Relaxed structures: GaAlP2

In GaAlP2, every Ga atom was replaced by B, In or Sb. Each began in the structure of GaAlP2, and the atoms and the lattice relaxed within its symmetry.

SbAlP2 (P-4m2), unstable to distortion according to a learned potential, relaxed in PBEsol (Quantum ESPRESSO):
{"group": "P-4m2", "cell": {"a": 3.963, "c": 6.221}, "sites": [["Al", "1c", 0.5, 0.5, 0.5], ["P", "2g", 0, 0.5, 0.2919], ["Sb", "1a", 0, 0, 0]]}

SbAlP2 (P-4m2), held on the lattice of GaAlP2, relaxed in PBEsol (Quantum ESPRESSO):
{"group": "P-4m2", "cell": {"a": 3.859, "c": 5.45}, "sites": [["Al", "1c", 0.5, 0.5, 0.5], ["P", "2g", 0, 0.5, 0.291], ["Sb", "1a", 0, 0, 0]]}
